Relaxed structures: La3Y5S8

In La3Y5S8, one S atom in 16 (next to 2 La and 4 Y) was replaced by P, Se or Te. All runs used one cell of 32 atoms, in which the atoms and the lattice relaxed.

La3Y5S8 (R-3m), relaxed in HSE06:
{"group": "R-3m", "cell": {"a": 7.917, "c": 19.822}, "sites": [["La", "9d", 0, 0.5, 0.5], ["S", "6c", 0, 0, 0.2573], ["S", "18h", 0.009, 0.5045, 0.2549], ["Y", "3a", 0, 0, 0], ["Y", "3b", 0, 0, 0.5], ["Y", "9e", 0, 0.5, 0]]}

La3Y5S8 (R-3m), relaxed in HISS:
{"group": "R-3m", "cell": {"a": 7.915, "c": 19.843}, "sites": [["La", "9d", 0, 0.5, 0.5], ["S", "6c", 0, 0, 0.2577], ["S", "18h", 0.0094, 0.5047, 0.2552], ["Y", "3a", 0, 0, 0], ["Y", "3b", 0, 0, 0.5], ["Y", "9e", 0, 0.5, 0]]}

P substituting for S (next to 2 La and 4 Y) in La3Y5S8 (R-3m), 1 in 16, relaxed in r2SCAN:
32
Lattice="-3.9951 6.9204 0.0026 3.9957 6.9208 0 -3.991 2.3042 -13.2257" pbc="T T T"
Y -1.999 5.768 -13.222
S -5.936 8.041 -11.661
S -4.002 11.538 -11.697
S -3.989 4.68 -11.645
S -2.052 8.035 -11.645
La -1.992 3.468 -9.9
Y -3.978 6.911 -9.894
La -0.003 6.912 -9.9
La -2 10.383 -9.908
S -2.047 5.796 -8.173
S -3.995 9.16 -8.169
S -1.939 12.721 -8.169
S 0.004 9.225 -8.127
Y -3.983 4.616 -6.634
Y -0.007 4.618 -6.641
Y -1.993 8.062 -6.634
Y 1.998 8.074 -6.612
S -2.05 3.435 -5.059
S -3.989 6.917 -5.101
S -0.005 6.979 -5.059
S -1.929 10.341 -5.066
La -0.01 2.308 -3.302
La -1.993 5.764 -3.302
La 1.992 5.776 -3.302
Y 0.042 9.204 -3.264
S -1.954 8.104 -1.554
P 1.964 8.094 -1.595
S -0.004 11.481 -1.554
S -0.003 4.615 -1.506
Y 0.036 6.945 -0.019
Y 3.943 6.951 -0.021
Y 1.994 10.338 -0.019

P substituting for S (next to 2 La and 4 Y) in La3Y5S8 (R-3m), 1 in 16, relaxed in PBEsol:
32
Lattice="-3.9407 6.8267 0.0028 3.9417 6.8273 0 -3.9363 2.2726 -13.0602" pbc="T T T"
Y -1.969 5.689 -13.059
S -3.934 4.613 -11.496
S -5.859 7.934 -11.509
S -2.02 7.928 -11.496
S -3.945 11.381 -11.543
La -1.966 3.414 -9.782
Y -3.934 6.823 -9.777
La 0.003 6.823 -9.782
La -1.97 10.241 -9.787
S -2.014 5.714 -8.078
S -3.939 9.042 -8.074
S -1.916 12.545 -8.074
S 0.004 9.101 -8.033
Y -1.969 1.137 -6.531
Y -3.933 4.552 -6.545
Y -1.967 7.957 -6.545
Y -3.938 11.377 -6.544
S -2.018 3.388 -4.988
S -3.936 6.824 -5.028
S -0.002 6.881 -4.988
S -1.905 10.203 -4.998
La 0 2.28 -3.266
La -1.967 5.687 -3.261
La 1.967 5.688 -3.266
Y 0.025 9.088 -3.236
P 1.938 7.984 -1.576
S -0.003 4.553 -1.497
S -1.929 7.992 -1.541
S -0.002 11.329 -1.541
Y 0.022 6.845 -0.008
Y 3.905 6.849 -0.01
Y 1.967 10.213 -0.008

P substituting for S (next to 2 La and 4 Y) in La3Y5S8 (R-3m), 1 in 16, relaxed in HSE06:
32
Lattice="-3.9769 6.8894 0.0025 3.9779 6.89 0 -3.9731 2.2938 -13.1713" pbc="T T T"
Y -1.991 5.743 -13.168
S -3.984 11.487 -11.651
S -3.971 4.659 -11.6
S -5.908 8.004 -11.613
S -2.043 8 -11.6
La -1.984 3.46 -9.854
La -0.01 6.878 -9.854
La -1.99 10.335 -9.866
Y -3.949 6.873 -9.85
S -2.038 5.77 -8.137
S -3.978 9.117 -8.132
S 0.005 9.184 -8.091
S -1.929 12.667 -8.132
Y -3.957 4.597 -6.612
Y -0.016 4.602 -6.618
Y -1.982 8.018 -6.612
Y 1.987 8.04 -6.581
S -3.971 6.886 -5.082
S -1.919 10.294 -5.051
S -2.042 3.42 -5.039
S -0.005 6.949 -5.039
La -0.013 2.297 -3.287
La -1.983 5.738 -3.288
La 1.982 5.753 -3.287
Y 0.046 9.16 -3.249
P 1.954 8.058 -1.586
S -0.003 4.595 -1.498
S -1.944 8.068 -1.545
S -0.004 11.43 -1.545
Y 0.039 6.916 -0.023
Y 3.921 6.923 -0.022
Y 1.986 10.288 -0.023

Se substituting for S (next to 2 La and 4 Y) in La3Y5S8 (R-3m), 1 in 16, relaxed in r2SCAN:
32
Lattice="-3.9938 6.9169 0.0035 3.9933 6.9166 0 -3.9879 2.3024 -13.261" pbc="T T T"
Y -5.988 5.839 -13.203
Y -7.907 9.176 -13.196
Y -4.057 9.183 -13.203
S -3.984 4.674 -11.693
S -2.047 8.03 -11.693
S -3.991 11.526 -11.735
S -5.934 8.037 -11.635
Y -4.015 6.929 -9.951
La -5.986 10.361 -9.942
La -1.991 10.372 -9.945
La -3.98 13.837 -9.942
S -2.048 5.794 -8.195
S -3.986 9.16 -8.195
S -1.939 12.705 -8.195
S 0.003 9.221 -8.147
Y -5.983 8.066 -6.642
Y -1.995 8.078 -6.623
Y -3.972 11.516 -6.614
Y -0.007 11.522 -6.623
S -2.048 3.419 -5.073
S -3.993 6.917 -5.115
S 0.008 6.981 -5.073
S -1.942 10.343 -5.12
La -3.932 9.258 -3.358
Y -0.081 9.269 -3.37
La -1.997 12.609 -3.358
La -1.991 5.761 -3.321
S -1.946 8.092 -1.562
Se 1.946 8.099 -1.567
S 0.006 11.472 -1.562
S -0.002 4.612 -1.511
Y -1.991 10.372 -0.007

Se substituting for S (next to 2 La and 4 Y) in La3Y5S8 (R-3m), 1 in 16, relaxed in PBEsol:
32
Lattice="-3.9392 6.8256 0.0025 3.9416 6.827 0 -3.9359 2.2724 -13.0943" pbc="T T T"
Y -5.906 5.76 -13.042
Y -7.806 9.058 -13.044
Y -4 9.062 -13.042
S -3.934 11.374 -11.582
S -3.934 4.606 -11.541
S -5.859 7.934 -11.478
S -2.014 7.931 -11.541
La -1.966 3.41 -9.815
Y -3.947 6.83 -9.82
La 0.006 6.824 -9.815
La -1.965 10.237 -9.819
S -2.019 5.717 -8.098
S -3.934 9.042 -8.098
S 0.004 9.101 -8.053
S -1.915 12.539 -8.098
Y -5.905 7.96 -6.555
Y -1.967 7.964 -6.546
Y -3.93 11.372 -6.544
Y 0.003 11.375 -6.546
S -2.016 3.38 -5.002
S -3.938 6.825 -5.044
S 0.006 6.882 -5.002
S -1.919 10.211 -5.049
La -1.967 5.687 -3.275
La -3.887 9.128 -3.313
Y -0.061 9.138 -3.326
La -1.965 12.457 -3.313
S -1.918 7.989 -1.551
S 0.005 11.321 -1.551
S 0.002 4.55 -1.506
Se 1.922 7.993 -1.547
Y -1.964 10.237 -0.002

Se substituting for S (next to 2 La and 4 Y) in La3Y5S8 (R-3m), 1 in 16, relaxed in HSE06:
32
Lattice="-3.966 6.8776 0.0005 3.9732 6.8818 0 -3.9677 2.2907 -13.2451" pbc="T T T"
Y -5.954 5.815 -13.185
Y -7.852 9.121 -13.183
Y -4.04 9.131 -13.185
S -3.961 4.65 -11.682
S -2.034 7.988 -11.682
S -3.965 11.465 -11.728
S -5.901 7.995 -11.627
Y -4.006 6.901 -9.945
La -5.946 10.295 -9.936
La -1.98 10.319 -9.932
La -3.942 13.766 -9.936
S -2.037 5.764 -8.182
S -3.959 9.109 -8.183
S -1.922 12.637 -8.183
S 0.004 9.173 -8.137
Y -5.945 8.02 -6.643
Y -1.981 8.045 -6.612
Y -3.932 11.446 -6.608
Y -0.012 11.456 -6.612
S -2.034 3.4 -5.07
S -3.968 6.879 -5.115
S 0.011 6.943 -5.07
S -1.927 10.288 -5.116
La -3.896 9.208 -3.359
Y -0.087 9.226 -3.37
La -1.976 12.534 -3.359
La -1.979 5.731 -3.315
S -1.928 8.048 -1.559
Se 1.936 8.058 -1.562
S 0.012 11.41 -1.559
S 0 4.588 -1.51
Y -1.973 10.315 -0.013

Te substituting for S (next to 2 La and 4 Y) in La3Y5S8 (R-3m), 1 in 16, relaxed in r2SCAN:
32
Lattice="-4.0142 6.962 0.008 4.0222 6.9666 0 -4.0037 2.3115 -13.2969" pbc="T T T"
Y -6.018 5.963 -13.155
Y -4.151 9.196 -13.155
Y -7.87 9.188 -13.145
S -3.993 4.711 -11.707
S -2.054 8.07 -11.707
S -4.01 11.604 -11.748
S -5.967 8.089 -11.574
Y -4.056 6.986 -9.978
La -6.013 10.414 -9.958
La -1.991 10.438 -9.973
La -3.981 13.934 -9.958
S -2.053 5.83 -8.219
S -3.997 9.217 -8.217
S 0.013 9.281 -8.171
S -1.936 12.786 -8.217
Y -6.009 8.113 -6.666
Y -1.998 8.135 -6.642
Y -3.968 11.58 -6.621
Y 0 11.595 -6.642
S -1.939 10.408 -5.218
S -2.051 3.441 -5.103
S -4.007 6.958 -5.136
S 0.017 7.022 -5.103
Y -0.148 9.374 -3.461
La -3.873 9.362 -3.436
La -2 12.606 -3.436
La -1.993 5.795 -3.331
S -1.957 8.141 -1.56
Te 1.966 8.154 -1.578
S 0.015 11.557 -1.56
S 0 4.644 -1.508
Y -1.995 10.44 -0.004

Te substituting for S (next to 2 La and 4 Y) in La3Y5S8 (R-3m), 1 in 16, relaxed in PBEsol:
32
Lattice="-3.9596 6.8685 0.0074 3.9685 6.8736 0 -3.9504 2.2807 -13.1142" pbc="T T T"
Y -5.932 5.884 -12.985
Y -7.766 9.066 -12.989
Y -4.093 9.069 -12.985
S -3.95 11.445 -11.585
S -3.945 4.636 -11.545
S -2.019 7.972 -11.545
S -5.892 7.984 -11.395
La -1.97 3.428 -9.818
Y -3.974 6.877 -9.827
La 0.014 6.866 -9.818
La -1.967 10.3 -9.832
S -2.026 5.752 -8.112
S -3.946 9.096 -8.109
S 0.013 9.157 -8.067
S -1.913 12.616 -8.109
Y -3.954 4.575 -6.561
Y -5.93 8.006 -6.568
Y -1.97 8.01 -6.561
Y -3.938 11.439 -6.555
S -3.951 6.864 -5.057
S -1.92 10.274 -5.139
S -2.018 3.402 -5.022
S 0.013 6.92 -5.022
La -3.837 9.221 -3.381
Y -0.12 9.234 -3.411
La -1.967 12.46 -3.381
La -1.971 5.72 -3.278
S -1.926 8.039 -1.552
S 0.012 11.396 -1.552
S 0.006 4.579 -1.506
Te 1.938 8.046 -1.546
Y -1.97 10.302 0.003

Te substituting for S (next to 2 La and 4 Y) in La3Y5S8 (R-3m), 1 in 16, relaxed in HSE06:
32
Lattice="-3.9963 6.9312 0.0075 4.0044 6.9358 0 -3.9867 2.3017 -13.2533" pbc="T T T"
Y -5.992 5.948 -13.102
Y -7.828 9.143 -13.091
Y -4.143 9.151 -13.102
S -3.976 4.69 -11.671
S -2.046 8.034 -11.671
S -3.992 11.553 -11.714
S -5.945 8.056 -11.54
Y -4.061 6.968 -9.96
La -5.986 10.351 -9.936
La -1.984 10.393 -9.941
La -3.948 13.88 -9.936
S -2.046 5.805 -8.19
S -3.978 9.175 -8.188
S -1.926 12.729 -8.188
S 0.012 9.241 -8.144
Y -5.981 8.077 -6.646
Y -1.989 8.116 -6.609
Y -3.931 11.517 -6.587
Y -0.014 11.536 -6.609
S -1.93 10.362 -5.193
S -2.04 3.426 -5.088
S -3.987 6.926 -5.123
S 0.017 6.99 -5.088
Y -0.153 9.336 -3.46
La -3.85 9.322 -3.434
La -1.989 12.545 -3.434
La -1.985 5.77 -3.322
S -1.947 8.107 -1.555
Te 1.955 8.119 -1.567
S 0.014 11.504 -1.555
S 0.003 4.622 -1.506
Y -1.985 10.394 -0.003

Te substituting for S (next to 2 La and 4 Y) in La3Y5S8 (R-3m), 1 in 16, relaxed in HISS:
32
Lattice="-3.9942 6.9283 0.0073 4.003 6.9334 0 -3.9852 2.3008 -13.272" pbc="T T T"
Y -5.992 5.937 -13.12
Y -7.832 9.144 -13.101
Y -4.135 9.154 -13.12
S -3.973 4.695 -11.691
S -2.049 8.027 -11.691
S -3.993 11.55 -11.737
S -5.936 8.05 -11.569
Y -4.06 6.966 -9.974
La -5.985 10.343 -9.953
La -1.982 10.389 -9.957
La -3.944 13.878 -9.953
S -2.046 5.804 -8.198
S -3.976 9.169 -8.193
S -1.922 12.726 -8.193
S 0.012 9.237 -8.147
Y -5.979 8.074 -6.655
Y -1.987 8.109 -6.618
Y -3.931 11.514 -6.592
Y -0.01 11.533 -6.618
S -1.924 10.355 -5.211
S -2.043 3.421 -5.102
S -3.987 6.924 -5.138
S 0.019 6.992 -5.102
Y -0.157 9.335 -3.462
La -3.845 9.323 -3.44
La -1.99 12.535 -3.44
La -1.982 5.767 -3.331
Te 1.955 8.116 -1.573
S 0 4.623 -1.496
S -1.947 8.102 -1.547
S 0.016 11.502 -1.547
Y -1.984 10.39 -0.005
